Crystal record: InAl4GaSe5S (Cm)

This crystal was built from InGa5Se5S (Cm; itself made from GaSe by substitution) by replacing 80% of the Ga by Al in an ordered pattern.

How was it computed?
We optimised the atoms and lattice with plane-wave r2SCAN+D3(BJ) in VASP, keeping the symmetry. We then ran the hybrid HSE06+D3(BJ) (VASP) on the result.

Computing times, on virtual CPUs of a shared Intel Xeon server
Method | k-points | One run
r2SCAN+D3(BJ) (VASP) | 7×7×7 | 4.5 min on 12 CPUs
mBJ (VASP) | 7×7×7 | 8.9 min on 4 CPUs
r2SCAN-L (VASP) | 7×7×7 | 7.2 min on 4 CPUs
HSE06+D3(BJ) (VASP) | 4×4×4 | 24 min on 16 CPUs
One run is the wall time to compute the 12-atom cell from scratch, at fixed geometry with those k-points, plus any analysis of its bands, orbitals and charges, which differs between methods.

The formation energy's elemental references include the S8 molecule.

What does the calculation predict?
Property | Method and value
Band gap (eV) | r2SCAN+D3(BJ) gives 1.55, HSE06+D3(BJ) gives 1.93
Formation energy (eV/atom) | r2SCAN+D3(BJ) gives −0.802
Volume per atom (Å³) | r2SCAN+D3(BJ) gives 24.99
Harmonic-mean hole mass (m_e) | r2SCAN+D3(BJ) gives 0.47

In r2SCAN+D3(BJ) the gap is indirect; the valence edge is mainly Se p. The machine-learned potential PET-OMAD-S+D3(BJ) disagrees on the formation energy, giving −0.599 eV/atom.

What is known of its stability?
At 0 K, the machine-learned potential PET-OMAD-S+D3(BJ) finds no imaginary vibration in a supercell of 24 atoms. Its r2SCAN+D3(BJ) energy of mixing from InGa5Se5S and InAl5Se5S in the Cm structure is −11 meV/atom.

Where are the atoms?
The crystal is monoclinic (Cm). Its primitive cell in extended XYZ format, in Å:
12
Lattice="0 -3.7609 0 -8.2306 1.8804 -0.0423 -1.1872 1.8804 -9.6932" pbc="T T T"
S -3.059 -1.88 -4.986
Ga -7.128 -1.88 -0.171
Al -1.72 -1.88 -3.148
Al -7.38 0 -3.447
Al -7.505 1.88 -6.693
Al -2.571 1.88 -9.552
Se -6.168 -1.88 -2.472
Se -2.667 0 -1.901
Se -6.346 0 -5.697
Se -6.916 1.88 -9.018
Se -3.505 0 -8.353
In -1.888 0 -6.213